Relaxed structures: Hf3Zr2S2Se8

Sheets with different numbers of layers were taken from layered Hf3Zr2S2Se8, stacked as in the bulk. Each sheet stands free in vacuum, and its atoms and in-plane lattice relaxed.

Hf3Zr2S2Se8 (Cm), relaxed in rVV10:
{"group": "Cm", "cell": {"a": 23.212, "b": 3.782, "c": 8.949, "beta": 104.71}, "sites": [["Hf", "2a", 0.1015, 0.5, 0.8007], ["Hf", "2a", 0.2008, 0, 0.6064], ["Hf", "2a", 0.3991, 0, 0.1936], ["S", "2a", 0.2128, 0.5, 0.8071], ["S", "2a", 0.3865, 0.5, 0.9935], ["Se", "2a", 0.0182, 0.5, 0.2236], ["Se", "2a", 0.0817, 0, 0.5779], ["Se", "2a", 0.1189, 0, 0.0225], ["Se", "2a", 0.1814, 0.5, 0.3808], ["Se", "2a", 0.2814, 0, 0.1737], ["Se", "2a", 0.3184, 0, 0.6273], ["Se", "2a", 0.4185, 0.5, 0.4197], ["Se", "2a", 0.482, 0, 0.7745], ["Zr", "2a", 0.3, 0.5, 0.4002], ["Zr", "2a", 0.4988, 0.5, 0.9986]]}

Hf3Zr2S2Se8 (Cm), relaxed in r2SCAN+rVV10:
{"group": "Cm", "cell": {"a": 23.058, "b": 3.743, "c": 8.915, "beta": 104.06}, "sites": [["Hf", "2a", 0.1012, 0.5, 0.7998], ["Hf", "2a", 0.2, 0, 0.6045], ["Hf", "2a", 0.3998, 0, 0.1956], ["S", "2a", 0.2118, 0.5, 0.8037], ["S", "2a", 0.3874, 0.5, 0.997], ["Se", "2a", 0.0175, 0.5, 0.2213], ["Se", "2a", 0.0824, 0, 0.5805], ["Se", "2a", 0.1181, 0, 0.0185], ["Se", "2a", 0.1821, 0.5, 0.3828], ["Se", "2a", 0.2829, 0, 0.177], ["Se", "2a", 0.3169, 0, 0.6241], ["Se", "2a", 0.4177, 0.5, 0.4177], ["Se", "2a", 0.483, 0, 0.7779], ["Zr", "2a", 0.3, 0.5, 0.4004], ["Zr", "2a", 0.4991, 0.5, 0.9993]]}

A sheet of Hf3Zr2S2Se8 (Cm), 1 layer, relaxed in r2SCAN+D3(BJ):
15
Lattice="16.3209 -0.0021 0 -0.431 3.728 0 0 0 16.2397" pbc="T T F"
Se 8.574 0.991 6.485
Se 11.627 3.233 6.469
Se 15.064 1.742 6.565
Se 5.086 2.477 6.577
S 2.175 0.251 6.821
Hf 9.475 2.984 8.037
Zr 6.444 0.745 8.12
Hf 12.861 1.487 8.069
Zr 0.009 0.001 8.168
Hf 2.982 2.234 8.195
S 10.726 1.24 9.409
Se 4.317 0.499 9.75
Se 7.38 2.742 9.66
Se 13.666 3.469 9.665
Se 0.844 1.987 9.777

A sheet of Hf3Zr2S2Se8 (Cm), 1 layer, relaxed in rVV10:
15
Lattice="16.4643 -0.0033 0 -0.435 3.7631 0 0 0 16.2397" pbc="T T F"
Se 11.729 3.263 6.439
Se 8.645 0.999 6.456
Se 15.199 1.757 6.537
Se 5.133 2.5 6.549
S 2.194 0.254 6.805
Hf 9.557 3.012 8.04
Zr 6.5 0.751 8.12
Hf 12.975 1.5 8.071
Zr 0.011 0.001 8.167
Hf 3.007 2.254 8.192
S 10.818 1.251 9.425
Se 7.441 2.767 9.689
Se 13.79 3.501 9.695
Se 4.357 0.504 9.78
Se 0.848 2.005 9.805

A sheet of Hf3Zr2S2Se8 (Cm), 1 layer, relaxed in r2SCAN+rVV10:
15
Lattice="16.3078 -0.0022 0 -0.4307 3.7251 0 0 0 16.2397" pbc="T T F"
Se 8.568 0.99 6.484
Se 11.617 3.231 6.469
Se 15.052 1.74 6.566
Se 5.081 2.475 6.577
S 2.173 0.251 6.82
Hf 9.468 2.982 8.035
Zr 6.44 0.744 8.119
Hf 12.85 1.486 8.069
Zr 0.009 0.001 8.17
Hf 2.98 2.232 8.196
S 10.716 1.239 9.409
Se 4.314 0.499 9.75
Se 7.374 2.74 9.659
Se 13.654 3.466 9.666
Se 0.844 1.985 9.779

A sheet of Hf3Zr2S2Se8 (Cm), 2 layers, relaxed in r2SCAN+D3(BJ):
30
Lattice="16.3088 -0.0014 0 -0.4305 3.7238 0 0 0 22.3818" pbc="T T F"
Se 8.592 0.993 6.531
Se 15.02 1.736 6.507
Se 11.592 3.227 6.489
Se 5.126 2.479 6.556
S 2.181 0.252 6.736
Zr 0.013 0.002 8.086
Zr 6.447 0.745 8.134
Hf 12.853 1.486 8.07
Hf 2.986 2.232 8.113
Hf 9.473 2.982 8.097
S 10.742 1.242 9.46
Se 13.693 3.47 9.636
Se 4.283 0.495 9.695
Se 0.846 1.985 9.688
Se 7.36 2.738 9.695
Se 2.138 0.247 12.696
Se 15.001 1.734 12.681
Se 5.115 2.478 12.735
Se 11.499 3.216 12.689
S 8.557 0.989 12.915
Zr 6.415 0.742 14.307
Zr 12.838 1.484 14.25
Hf 2.944 2.227 14.29
Hf 9.38 2.971 14.283
Hf 15.868 3.721 14.259
S 0.808 1.98 15.633
Se 13.736 3.475 15.824
Se 4.212 0.487 15.861
Se 10.695 1.236 15.852
Se 7.27 2.727 15.901

A sheet of Hf3Zr2S2Se8 (Cm), 2 layers, relaxed in rVV10:
30
Lattice="16.4648 -0.0024 0 -0.4349 3.7615 0 0 0 22.3818" pbc="T T F"
Se 8.675 1.003 6.522
Se 15.155 1.752 6.481
Se 5.182 2.505 6.529
Se 11.696 3.258 6.478
S 2.198 0.254 6.714
Zr 0.012 0.001 8.079
Zr 6.505 0.752 8.141
Hf 12.973 1.5 8.085
Hf 3.011 2.254 8.1
Hf 9.559 3.011 8.127
S 10.844 1.254 9.501
Se 4.318 0.499 9.722
Se 0.85 2.004 9.712
Se 7.418 2.763 9.74
Se 13.832 3.505 9.675
Se 11.62 3.249 12.644
Se 2.158 0.25 12.67
Se 15.148 1.751 12.655
Se 5.163 2.503 12.697
S 8.638 0.999 12.874
Zr 12.961 1.498 14.243
Zr 6.481 0.749 14.292
Hf 2.975 2.25 14.294
Hf 9.472 3.001 14.255
Hf 16.018 3.758 14.272
S 0.818 2 15.655
Se 4.267 0.493 15.887
Se 10.795 1.248 15.862
Se 7.344 2.755 15.911
Se 13.859 3.508 15.852

A sheet of Hf3Zr2S2Se8 (Cm), 2 layers, relaxed in r2SCAN+rVV10:
30
Lattice="16.3046 -0.0014 0 -0.4304 3.723 0 0 0 22.3818" pbc="T T F"
Se 8.592 0.993 6.529
Se 15.015 1.736 6.505
Se 11.59 3.226 6.488
Se 5.125 2.479 6.554
S 2.182 0.252 6.734
Zr 0.014 0.002 8.083
Zr 6.446 0.745 8.13
Hf 12.85 1.486 8.069
Hf 2.986 2.232 8.112
Hf 9.472 2.981 8.096
S 10.74 1.242 9.461
Se 13.69 3.469 9.636
Se 4.283 0.495 9.695
Se 0.847 1.984 9.688
Se 7.359 2.737 9.694
Se 2.136 0.247 12.695
Se 14.996 1.734 12.681
Se 5.113 2.477 12.735
Se 11.495 3.215 12.689
S 8.553 0.989 12.915
Zr 6.412 0.741 14.311
Zr 12.834 1.484 14.253
Hf 2.942 2.226 14.29
Hf 9.377 2.97 14.285
Hf 15.863 3.72 14.259
S 0.807 1.98 15.635
Se 13.733 3.474 15.826
Se 4.208 0.487 15.863
Se 10.691 1.236 15.854
Se 7.267 2.727 15.904
